Relaxed structures: MgPbSSe

In MgPbSSe, a fraction x of the Pb atoms was replaced by Sn. Every composition used one cell of 8 atoms with 2 of these sites, and the atoms and the lattice relaxed.

MgPbSSe (C2/m), relaxed in GAM (VASP):
{"group": "C2/m", "cell": {"a": 14.15, "b": 4.082, "c": 7.022, "beta": 98.38}, "sites": [["Mg", "2a", 0, 0, 0], ["Mg", "2d", 0, 0.5, 0.5], ["Pb", "4i", 0.2352, 0.5, 0.2533], ["S", "4i", 0.0917, 0, 0.3516], ["Se", "4i", 0.1174, 0.5, 0.8729]]}

MgPbSSe (C2/m), relaxed in r2SCAN+rVV10+SOC (our DFT code):
{"group": "C2/m", "cell": {"a": 13.736, "b": 3.981, "c": 6.842, "beta": 99.0}, "sites": [["Mg", "2a", 0, 0, 0], ["Mg", "2d", 0, 0.5, 0.5], ["Pb", "4i", 0.241, 0.5, 0.2587], ["S", "4i", 0.0969, 0, 0.3594], ["Se", "4i", 0.1155, 0.5, 0.8731]]}

MgPbSSe (C2/m), relaxed in HISS (our DFT code):
{"group": "C2/m", "cell": {"a": 13.672, "b": 3.998, "c": 6.882, "beta": 99.17}, "sites": [["Mg", "2a", 0, 0, 0], ["Mg", "2d", 0, 0.5, 0.5], ["Pb", "4i", 0.2409, 0.5, 0.257], ["S", "4i", 0.0988, 0, 0.3604], ["Se", "4i", 0.1155, 0.5, 0.873]]}

MgPbSSe (C2/m), relaxed in optB88-vdW (SIESTA):
{"group": "C2/m", "cell": {"a": 13.746, "b": 4.054, "c": 7.01, "beta": 99.68}, "sites": [["Mg", "2a", 0, 0, 0], ["Mg", "2d", 0, 0.5, 0.5], ["Pb", "4i", 0.2451, 0.5, 0.2599], ["S", "4i", 0.1022, 0, 0.3667], ["Se", "4i", 0.1106, 0.5, 0.8698]]}

Mg2SnPbS2Se2 (Cm), relaxed in r2SCAN+rVV10+SOC (our DFT code):
{"group": "Cm", "cell": {"a": 13.857, "b": 3.942, "c": 6.742, "beta": 97.58}, "sites": [["Mg", "2a", 0.0006, 0, 0.9966], ["Mg", "2a", 0.0015, 0.5, 0.5046], ["Pb", "2a", 0.2357, 0.5, 0.2681], ["S", "2a", 0.0885, 0, 0.3473], ["S", "2a", 0.4064, 0.5, 0.6476], ["Se", "2a", 0.1239, 0.5, 0.8714], ["Se", "2a", 0.3774, 0, 0.1161], ["Sn", "2a", 0.2661, 0, 0.7482]]}

Mg2SnPbS2Se2 (Cm), relaxed in HISS (our DFT code):
{"group": "Cm", "cell": {"a": 13.923, "b": 3.945, "c": 6.751, "beta": 97.11}, "sites": [["Mg", "2a", 0.0029, 0.5, 0.5088], ["Mg", "2a", 0.5, 0.5, 0.996], ["Pb", "2a", 0.2327, 0.5, 0.2673], ["S", "2a", 0.0865, 0, 0.3424], ["S", "2a", 0.4087, 0.5, 0.6503], ["Se", "2a", 0.1266, 0.5, 0.873], ["Se", "2a", 0.3741, 0, 0.1122], ["Sn", "2a", 0.2685, 0, 0.7499]]}

Mg2SnPbS2Se2 (Cm), relaxed in optB88-vdW (SIESTA):
{"group": "Cm", "cell": {"a": 13.693, "b": 4.039, "c": 6.969, "beta": 99.45}, "sites": [["Mg", "2a", 0.0001, 0.5, 0.5008], ["Mg", "2a", 0.0009, 0, 0.9997], ["Pb", "2a", 0.2439, 0.5, 0.2643], ["S", "2a", 0.0994, 0, 0.363], ["S", "2a", 0.3975, 0.5, 0.636], ["Se", "2a", 0.1144, 0.5, 0.8674], ["Se", "2a", 0.3867, 0, 0.1234], ["Sn", "2a", 0.2571, 0, 0.7454]]}

MgSnSSe (C2/m), relaxed in HSE06 (our DFT code):
{"group": "C2/m", "cell": {"a": 13.968, "b": 3.925, "c": 6.688, "beta": 96.48}, "sites": [["Mg", "2a", 0, 0, 0], ["Mg", "2d", 0, 0.5, 0.5], ["S", "4i", 0.0881, 0, 0.3435], ["Se", "4i", 0.1289, 0.5, 0.8804], ["Sn", "4i", 0.2294, 0.5, 0.2589]]}

MgSnSSe (C2/m), relaxed in PBEsol (our DFT code):
{"group": "C2/m", "cell": {"a": 13.737, "b": 3.919, "c": 6.631, "beta": 97.24}, "sites": [["Mg", "2a", 0, 0, 0], ["Mg", "2d", 0, 0.5, 0.5], ["S", "4i", 0.0924, 0, 0.3498], ["Se", "4i", 0.1264, 0.5, 0.8771], ["Sn", "4i", 0.2353, 0.5, 0.2633]]}

MgSnSSe (C2/m), relaxed in r2SCAN (our DFT code):
{"group": "C2/m", "cell": {"a": 13.987, "b": 3.927, "c": 6.717, "beta": 96.51}, "sites": [["Mg", "2a", 0, 0, 0], ["Mg", "2d", 0, 0.5, 0.5], ["S", "4i", 0.0882, 0, 0.3435], ["Se", "4i", 0.128, 0.5, 0.8802], ["Sn", "4i", 0.2289, 0.5, 0.2574]]}

MgSnSSe (C2/m), relaxed in GAM (VASP):
{"group": "C2/m", "cell": {"a": 14.461, "b": 3.996, "c": 6.926, "beta": 95.72}, "sites": [["Mg", "2a", 0, 0, 0], ["Mg", "2d", 0, 0.5, 0.5], ["S", "4i", 0.0809, 0, 0.3352], ["Se", "4i", 0.1299, 0.5, 0.8821], ["Sn", "4i", 0.223, 0.5, 0.249]]}

MgSnSSe (C2/m), relaxed in r2SCAN+rVV10+SOC (our DFT code):
{"group": "C2/m", "cell": {"a": 13.934, "b": 3.911, "c": 6.658, "beta": 96.6}, "sites": [["Mg", "2a", 0, 0, 0], ["Mg", "2d", 0, 0.5, 0.5], ["S", "4i", 0.0888, 0, 0.3447], ["Se", "4i", 0.1281, 0.5, 0.8793], ["Sn", "4i", 0.2302, 0.5, 0.2603]]}

MgSnSSe (C2/m), relaxed in HISS (our DFT code):
{"group": "C2/m", "cell": {"a": 14.004, "b": 3.912, "c": 6.682, "beta": 96.23}, "sites": [["Mg", "2a", 0, 0, 0], ["Mg", "2d", 0, 0.5, 0.5], ["S", "4i", 0.0868, 0, 0.3414], ["Se", "4i", 0.1306, 0.5, 0.8831], ["Sn", "4i", 0.2276, 0.5, 0.2583]]}

MgSnSSe (C2/m), relaxed in optB88-vdW (SIESTA):
{"group": "C2/m", "cell": {"a": 13.651, "b": 4.023, "c": 6.921, "beta": 99.22}, "sites": [["Mg", "2a", 0, 0, 0], ["Mg", "2d", 0, 0.5, 0.5], ["S", "4i", 0.1007, 0, 0.3615], ["Se", "4i", 0.1164, 0.5, 0.8731], ["Sn", "4i", 0.2419, 0.5, 0.2589]]}
